Computed properties of Ba2TaSnO6 (Fm-3m)

This crystal was built from BaTiO3 (Pm-3m) by replacing Ti by Sn, then replacing 50% of the Sn by Ta in an ordered pattern.

PBEsol: plane-wave DFT (VASP), gave the structure
SevenNet-0: machine-learned potential, relaxed for itself

Computing times, on virtual CPUs of a shared server
Method | k-points | One run
PBEsol (VASP) | 7×7×7 | 2 min on 1 CPU
r2SCAN (VASP) | 7×7×7 | 2.7 min on 2 CPUs
SevenNet-0 | n/a | under 1 s on 1 CPU
One run is the wall time to compute the 10-atom cell from scratch, at fixed geometry with those k-points, plus any analysis of its bands, orbitals and charges, which differs between methods.

A machine-learned potential finds that this structure, once disturbed, distorts and gains at least 50 meV per atom. The density of states is a broadened average over interpolated bands, and can be 20% or more from the value at the Fermi level itself.

The crystal is cubic (Fm-3m). Its primitive cell in POSCAR format:
Ba2TaSnO6
1.0
4.2096 0 4.2096
0 4.2096 4.2096
-4.2096 0 4.2096
O Ta Sn Ba
6 1 1 2
Direct
0.2363 0 0.7637
0.7637 0 0.2363
0.7637 0.4726 0.7637
0.2363 0.5274 0.2363
0.2363 0 0.2363
0.7637 0 0.7637
0 0 0
0.5 0 0.5
0.25 0.5 0.75
0.75 0.5 0.25

At 0 K, PBEsol finds it unstable, with imaginary vibration at the zone centre (down to 96i cm⁻¹).

Formation energy (eV/atom): PBEsol gives −2.635, SevenNet-0 gives −2.598
Volume per atom (Å³): PBEsol gives 14.92, SevenNet-0 gives 15.40
Bulk modulus (GPa): PBEsol gives 141, SevenNet-0 gives 108
Density of states within 0.4 eV of E_F (states/eV per atom): PBEsol gives 0.17
Shear modulus (GPa): PBEsol gives 68, SevenNet-0 gives 55
Debye temperature from elasticity (K): PBEsol gives 406, SevenNet-0 gives 368

It has no band gap in PBEsol, and the states at the Fermi level are mainly O p and Sn s.